CdCu6In (P-6m2)

CdCu6In was modelled from AuCu6In (P-6m2) by replacing Au by Cd.

Method
r2SCAN: meta-GGA DFT (VASP), gave the structure
PET-OMat-S: machine-learned potential, relaxed for itself

Computing times, on virtual CPUs of a shared AMD EPYC server
Method | k-points | One run
r2SCAN (VASP) | 8×8×9 | 4.7 min on 4 CPUs
PET-OMat-S | n/a | under 1 s on 1 CPU
One run is the wall time to compute the 8-atom cell from scratch, at fixed geometry with those k-points, plus any analysis of its bands, orbitals and charges, which differs between methods.

The density of states is a broadened average over interpolated bands, and can be 20% or more from the value at the Fermi level itself.

Structure
The crystal is hexagonal, P-6m2 (No. 187), with a = 5.411 Å, c = 4.330 Å. Its sites are Cu 3j (0.1761, 0.3523, 0), 3k (0.0193, 0.5097, 1/2); In 1b (0, 0, 1/2); Cd 1e (2/3, 1/3, 0).

Properties
Property | r2SCAN | PET-OMat-S
Formation energy (eV/atom) | 0.025 | 0.025
Volume per atom (Å³) | 13.73 | 14.13
Bulk modulus (GPa) | n/a | 108
Density of states at E_F (states/eV per atom) | 0.34 | n/a

It has no band gap in r2SCAN, and the states at the Fermi level are mainly Cu d and Cu p. With 11×11×12 k-points in place of 8×8×9, r2SCAN gives a density of states at E_F of 0.31 states/eV per atom.

Stability
At 0 K, PET-OMat-S finds no imaginary vibration in a supercell of 64 atoms. In r2SCAN it is unstable against its elements.